C16H12O2Se9 (P-1)

C16H12O2Se9 was derived from C16H12O2S9 (P-1) by replacing S by Se.

Structure relaxed by rVV10 in our DFT code. Also run on that structure: the hybrid HSE06+D3(BJ) (VASP).

Computing times, on virtual CPUs of a shared AMD EPYC server
Method | k-points | One run
rVV10 (our DFT code) | 3×2×1 | 38 s on 4 CPUs
r2SCAN+D3(BJ) (GPAW) | 3×2×1 | not given
DD-PBE0 (VASP) | 2×1×1 | not given
HSE06+D3(BJ) (VASP) | 3×2×1 | not given
One run is the wall time to compute the 78-atom cell from scratch, at fixed geometry with those k-points, plus any analysis of its bands, orbitals and charges, which differs between methods. One run of DD-PBE0 (VASP) leaves out the run for its permittivity. Semilocal runs correct the energies, forces and stresses of HSE06+D3(BJ) (VASP) for a coarse k-mesh, and a single run's time leaves them out.

The formation energy's elemental references include diamond-cubic C. The HSE06+D3(BJ) k-mesh is coarse, which can put its gap about 0.05 eV off.

The crystal is triclinic (P-1). Its primitive cell in fractional coordinates:
a, b, c = 6.635, 10.363, 16.752 Å; α, β, γ = 104.93°, 96.89°, 98.4°
H 0.9254 0.6333 0.0334
H 0.0746 0.3667 0.9666
H 0.0998 0.5576 0.0907
H 0.9002 0.4424 0.9093
H 0.8508 0.5408 0.191
H 0.1492 0.4592 0.809
H 0.7222 0.46 0.0858
H 0.2778 0.54 0.9142
H 0.9453 0.7566 0.6935
H 0.0547 0.2434 0.3065
H 0.6735 0.6149 0.5749
H 0.3265 0.3851 0.4251
H 0.5598 0.6816 0.6643
H 0.4402 0.3184 0.3357
H 0.807 0.5486 0.7884
H 0.193 0.4514 0.2116
H 0.021 0.6882 0.8244
H 0.979 0.3118 0.1756
H 0.4065 0.7675 0.0142
H 0.5935 0.2325 0.9858
H 0.1266 0.9202 0.0139
H 0.8734 0.0798 0.9861
H 0.1037 0.0244 0.886
H 0.8963 0.9756 0.114
C 0.9781 0.6196 0.0946
C 0.0219 0.3804 0.9054
C 0.802 0.557 0.1299
C 0.198 0.443 0.8701
C 0.9425 0.856 0.244
C 0.0575 0.144 0.756
C 0.7369 0.8135 0.2345
C 0.2631 0.1865 0.7655
C 0.8285 0.0209 0.3858
C 0.1715 0.9791 0.6142
C 0.8205 0.1283 0.4503
C 0.1795 0.8717 0.5497
C 0.9111 0.3761 0.5798
C 0.0889 0.6239 0.4202
C 0.7061 0.335 0.572
C 0.2939 0.665 0.428
C 0.874 0.6545 0.6951
C 0.126 0.3455 0.3049
C 0.6641 0.6138 0.6395
C 0.3359 0.3862 0.3605
C 0.8684 0.651 0.785
C 0.1316 0.349 0.215
C 0.641 0.7217 0.8833
C 0.359 0.2783 0.1167
C 0.4787 0.8018 0.8985
C 0.5213 0.1982 0.1015
C 0.3713 0.8158 0.9649
C 0.6287 0.1842 0.0351
C 0.2209 0.9005 0.9647
C 0.7791 0.0995 0.0353
C 0.2058 0.9564 0.8987
C 0.7942 0.0436 0.1013
O 0.7282 0.7416 0.8165
O 0.2718 0.2584 0.1835
O 0.6927 0.6447 0.9236
O 0.3073 0.3553 0.0764
Se 0.1282 0.8038 0.1666
Se 0.8718 0.1962 0.8334
Se 0.5763 0.6646 0.1458
Se 0.4237 0.3354 0.8542
Se 0.0853 0.985 0.3484
Se 0.9147 0.015 0.6516
Se 0.592 0.883 0.326
Se 0.408 0.117 0.674
Se 0.0653 0.2564 0.5126
Se 0.9347 0.7436 0.4874
Se 0.5708 0.165 0.4923
Se 0.4292 0.835 0.5077
Se 0.0831 0.5434 0.6502
Se 0.9169 0.4566 0.3498
Se 0.5226 0.4286 0.6367
Se 0.4774 0.5714 0.3633
Se 0.3922 0.9045 0.8259
Se 0.6078 0.0955 0.1741

Method | Band gap (eV) | Formation energy (eV/atom) | Volume per atom (Å³) | Bulk modulus (GPa)
rVV10 | 1.05 | 0.075 | 13.92 | 13
HSE06+D3(BJ) | 1.94 | n/a | n/a | n/a

In rVV10 the gap is nearly direct; the valence edge is mainly Se p and C p; the conduction edge is mainly C p. The hybrid DD-PBE0 in the program VASP disagrees on the band gap, giving 2.50 eV. The machine-learned potential MACE-MPA-0+D3(BJ) has no result, as it relaxes the crystal to another structure.

At 0 K, rVV10 finds no imaginary vibration at the zone centre. In rVV10 it is unstable against its elements.